Sc3Ru2Ir (P4/mmm)

Sc3Ru2Ir was derived from Sc3Ru2Ni (P4/mmm) by replacing Ni by Ir.

Method
The geometry is from r2SCAN (500 eV cutoff) under symmetry constraints. Values from the hybrid HSE06 follow a separate relaxation.

Computing times, on virtual CPUs of a shared AMD EPYC server
Method | k-points | One run
r2SCAN | 12×12×4 | 32 s on 1 CPU
r2SCAN+rVV10 | 12×12×4 | 43 s on 2 CPUs
HSE06 | 10×10×3 | 49 s on 4 CPUs
One run is the wall time to compute the 6-atom cell from scratch, at fixed geometry with those k-points, plus any analysis of its bands, orbitals and charges, which differs between methods.

In a related crystal, the Drude plasma energy (mean over directions) still moved with a finer grid through the Fermi surface. The plasma energy is the unscreened one, from the bands' slopes on the Fermi surface, which was sampled on a fine grid of its own, and not on the k-mesh. It is not the plasmon's energy, which is shifted by transitions between bands. Among metals that have been measured, Drude fits to optical data mostly come within 10% of such values for simple and noble metals. They are up to about 40% lower for transition metals and their compounds, and lower still for strongly correlated ones. The mean over directions is a root mean square. Spin-orbit coupling can matter with Ir: in tests on metals with 5d elements, it lowered the plasma energy by 5% typically and 17% at most. The resistivity is only the part that phonons cause in a perfect, ordered crystal, by the Boltzmann equation with harmonic phonons and no thermal expansion. In tests, half of 74 compounds measured 1.1 to 2 times r2SCAN's value, or 1.2 to 2.1 times PBEsol's, in part from their defects. A quarter measured more, carbides often several times as much, and a few about a third less than was computed. Spin-orbit coupling is left out, and can matter with Ir: in tests with Ta, W, Re, Ir and Pt, leaving it out put the resistivity 4 to 36% low. The mean over directions is the inverse of the mean conductivity, and is near a polycrystal's value. HSE06 tends to make a metal's bands too wide and its moments too large, so a GGA is often nearer to measurement.

Structure
The crystal is tetragonal (P4/mmm). Its primitive cell in JSON:
{"lattice_angstrom": [[3.1941, 0.0, 0.0], [0.0, 3.1941, 0.0], [0.0, 0.0, 9.6026]], "species": ["Sc", "Sc", "Sc", "Ir", "Ru", "Ru"], "fractional": [[0.0, 0.0, 0.0], [0.0, 0.0, 0.3297], [0.0, 0.0, 0.6703], [0.5, 0.5, 0.5], [0.5, 0.5, 0.1661], [0.5, 0.5, 0.8339]]}

Properties
Method | Formation energy (eV/atom) | Volume per atom (Å³) | Resistivity from phonons at 300 K (mean over directions), in μΩ cm | Drude plasma energy (mean over directions), in eV
r2SCAN | −0.786 | 16.33 | 5.15 | 6.61
HSE06 | −0.896 | 16.25 | n/a | n/a

It has no band gap in r2SCAN, and the states at the Fermi level are mainly Sc d and Ru d. It has none in HSE06 either.

Stability
At 0 K, r2SCAN finds no imaginary vibration in a supercell of 192 atoms.